Crystal record: DyFeAs3 (C2/m)

The starting structure is that of YbCuGa3 (C2/m), with Yb replaced by Dy, Cu replaced by Fe, and Ga replaced by As.

VASP relaxed the atoms and the lattice in PBE, with PBE PAW potentials (Fe_pv, As, Dy_3), a 520 eV cutoff, Gaussian smearing of 0.1 eV and 7×7×4 k-points along the computed cell's own vectors. The spins are collinear and spin–orbit coupling is left out, so no moment has an orbital part. An atom's moment is the part within a sphere round it, so the atoms' moments needn't add up to the cell's.

Computing times, on virtual CPUs of a shared server
Method | k-points | Work | Runs | Total CPU time
PBE (VASP) | 7×7×4 | 1 cell of 10 atoms, relaxed | 10 | 18 h
A total includes any relaxation, mostly from another method's geometry, and further runs for band edges, spin states, other properties or references, whose cells and meshes can differ.

A machine-learned potential finds that the relaxed structure, once disturbed, distorts and gains about 19 meV per atom or more. The 4f electrons of Dy are frozen in the core, as in Dy³⁺, so no computed moment includes theirs. By Hund's rules the free ion has 10 μB, from spin and orbit together, and a crystal's field can lower that. The PBE formation energy is against the pure elements, each relaxed by the same method, and has no fitted corrections. In a test on known compounds, such values lay typically 0.05 eV per atom from measured enthalpies, and over 0.18 in one case of ten. It doesn't show whether the crystal is stable against other compounds.

The crystal is monoclinic, C2/m (No. 12), with a = 11.068 Å, b = 4.230 Å, c = 8.438 Å, β = 108.0°. These and the sites are of the conventional cell, and the computed one has 10 atoms.

Element | Site | Position | Spin moment in PBE, without the 4f electrons of Dy (μB)
Fe | 4i | 0.3191, 0, 0.1863 | 0.00
As | 4i | 0.7346, 0, 0.1099 | 0.00
As | 4i | 0.2321, 0, 0.3962 | 0.00
As | 4i | 0.5350, 0, 0.2682 | 0.00
Dy | 2c | 0, 0, 1/2 | 0.00
Dy | 2a | 0, 0, 0 | 0.00

Net spin moment of the 10-atom cell, without the 4f electrons of Dy: PBE gives 0.00 μB
Formation energy: PBE gives −0.476 eV/atom
Volume: PBE gives 18.79 Å³ per atom

In PBE the state given has no atom with a moment of 0.1 μB or more, and no gap or one of under 0.1 eV. Its spins started with sizes of 3 μB on Fe. The crystal was first relaxed from a start with parallel spins, and two other patterns of signs were then tried at that geometry. Both ended with much the same moments as the first. An order that wasn't tried may lie lower. The relaxation kept the symmetry of the atoms and their starting spins. Any distortions of under 0.02 Å were then averaged out.